Trigonal TaSnS3Se from first principles

This crystal was derived from TaMoS3Se (P3m1; itself made from MoS2 by substitution) by replacing Mo by Sn.

Method
The geometry is from PBE+D3(BJ) (our DFT code, 420 eV cutoff) under symmetry constraints.

Computing times, on virtual CPUs of a shared Intel Xeon (Granite Rapids) server
Method | k-points | One run
PBE+D3(BJ) (our DFT code) | 13×13×3 | 58 s on 1 CPU
LAK (VASP) | 13×13×3 | not given
One run is the wall time to compute the 6-atom cell from scratch, at fixed geometry with those k-points, plus any analysis of its bands, orbitals and charges, which differs between methods.

The density of states is a broadened average over interpolated bands, and can be 20% or more from the value at the Fermi level itself. The formation energy's elemental references include the S8 molecule.

Properties
Method | Formation energy (eV/atom) | Volume per atom (Å³) | Density of states at E_F (states/eV per atom)
PBE+D3(BJ) | −0.620 | 20.70 | 0.45

It has no band gap in PBE+D3(BJ).

Structure
{"space_group": "P3m1 (No. 156)", "abc_angstrom": [3.456, 3.456, 12.004], "angles": [90, 90, 120], "sites": [["S", "1a", 0, 0, 0.3738], ["S", "1b", 0.3333, 0.6667, 0.8931], ["S", "1a", 0, 0, 0.1214], ["Se", "1b", 0.3333, 0.6667, 0.6052], ["Sn", "1a", 0, 0, 0.7588], ["Ta", "1b", 0.3333, 0.6667, 0.2476]]}